Relaxed structures: Ge2SbAuTe5

In Ge2SbAuTe5, every Ge atom was replaced by Sn or Pb. Each began in the structure of Ge2SbAuTe5, and the atoms and the lattice relaxed within its symmetry.

Sn2SbAuTe5 (P3m1), held on the lattice of Ge2SbAuTe5, relaxed in rev-vdW-DF2 (VASP):
{"group": "P3m1", "cell": {"a": 4.23, "c": 16.04}, "sites": [["Au", "1a", 0, 0, 0.666], ["Sb", "1a", 0, 0, 0.3447], ["Sn", "1b", "1/3", "2/3", 0.8751], ["Sn", "1c", "2/3", "1/3", 0.108], ["Te", "1a", 0, 0, 0.9895], ["Te", "1b", "1/3", "2/3", 0.2198], ["Te", "1b", "1/3", "2/3", 0.5819], ["Te", "1c", "2/3", "1/3", 0.4508], ["Te", "1c", "2/3", "1/3", 0.7641]]}
